Crystal record: TiZn2 (I4/mmm)

This crystal was derived from MgZn2 (P63/mmc) by replacing Mg by Ti, then relaxing it anew from a structure of space group C2/m.

Method
We optimised the atoms and lattice with plane-wave PBEsol in VASP, keeping the symmetry. For comparison we relaxed it with the machine-learned potential PET-OMat-S.

Computing times, on virtual CPUs of a shared server
Method | k-points | One run
PBEsol (VASP) | 12×12×6 | 2.6 min on 2 CPUs
r2SCAN (VASP) | 12×12×6 | 5.9 min on 8 CPUs
PET-OMat-S | n/a | under 1 s on 1 CPU
One run is the wall time to compute the 6-atom cell from scratch, at fixed geometry with those k-points, plus any analysis of its bands, orbitals and charges, which differs between methods.

The cell relaxed into a higher symmetry, space group 139. The cell's proportions changed by 28% as it relaxed. The density of states is a broadened average over interpolated bands, and can be 20% or more from the value at the Fermi level itself.

Structure
data_TiZn2
_symmetry_space_group_name_H-M 'I4/mmm'
_symmetry_Int_Tables_number 139
_cell_length_a 2.796
_cell_length_b 2.796
_cell_length_c 11.062
_cell_angle_alpha 90
_cell_angle_beta 90
_cell_angle_gamma 90
loop_
_atom_site_label
_atom_site_fract_x
_atom_site_fract_y
_atom_site_fract_z
Ti1 0 0 0.5
Zn1 0 0 0.172

Properties
Method | Formation energy (eV/atom) | Volume per atom (Å³) | Bulk modulus (GPa) | Density of states within 0.4 eV of E_F (states/eV per atom)
PBEsol | −0.200 | 14.42 | n/a | 0.66
PET-OMat-S | −0.187 | 15.23 | 96 | n/a

It has no band gap in PBEsol, and the states at the Fermi level are mainly Ti d.

Stability
At 0 K, PET-OMat-S finds no imaginary vibration in a supercell of 12 atoms. In PBEsol another structure, of space group Fd-3m, lies 11 meV/atom lower.